Orthorhombic CoPd7Pt from first principles

This crystal was modelled from CoPt8 (I4/mmm) by replacing 87.5% of the Pt by Pd in an ordered pattern.

How was it computed?
PBEsol: plane-wave DFT (VASP), gave the structure
PET-OMat-S: machine-learned potential, relaxed for itself
r2SCAN: meta-GGA DFT (VASP), at the PBEsol geometry
OFR2: meta-GGA DFT (VASP), at the PBEsol geometry

Computing times, on virtual CPUs of a shared Intel Xeon server
Method | k-points | One run
PBEsol (VASP) | 9×9×9 | 3.4 min on 8 CPUs
r2SCAN (VASP) | 9×9×9 | 11 min on 12 CPUs
OFR2 (VASP) | 9×9×9 | 4 min on 12 CPUs
PET-OMat-S | n/a | under 1 s on 1 CPU
One run is the wall time to compute the 9-atom cell from scratch, at fixed geometry with those k-points, plus any analysis of its bands, orbitals and charges, which differs between methods.

OFR2 is an orbital-free form of r2SCAN, made for metals, which takes the density's Laplacian in place of the kinetic energy density. The density of states is a broadened average over interpolated bands, and can be 20% or more from the value at the Fermi level itself. The spins were started parallel, and another order may lie lower.

Where are the atoms?
The crystal is orthorhombic, Imm2 (No. 44), with a = 3.831 Å, b = 8.171 Å, c = 8.178 Å. Its sites are Co 2a (0, 0, 0.002); Pd 4d (0, 0.337, 0.663), 4d (0, 0.337, 0.337), 2a (0, 0, 0.670), 4d (0, 0.330, 0.000); Pt 2a (0, 0, 0.329).

What does the calculation predict?
Property | Method and value
Spin moment per atom (μB) | PBEsol gives 0.52, r2SCAN gives 0.54, OFR2 gives 0.48
Volume per atom (Å³) | PBEsol gives 14.22, PET-OMat-S gives 14.91
Bulk modulus (GPa) | PET-OMat-S gives 168
Density of states within 0.4 eV of E_F (states/eV per atom) | PBEsol gives 1.37, r2SCAN gives 1.01, OFR2 gives 1.21

It has no band gap in PBEsol, and the states at the Fermi level are mainly Pd d and Co d.

What is known of its stability?
At 0 K, PET-OMat-S finds no imaginary vibration in a supercell of 72 atoms.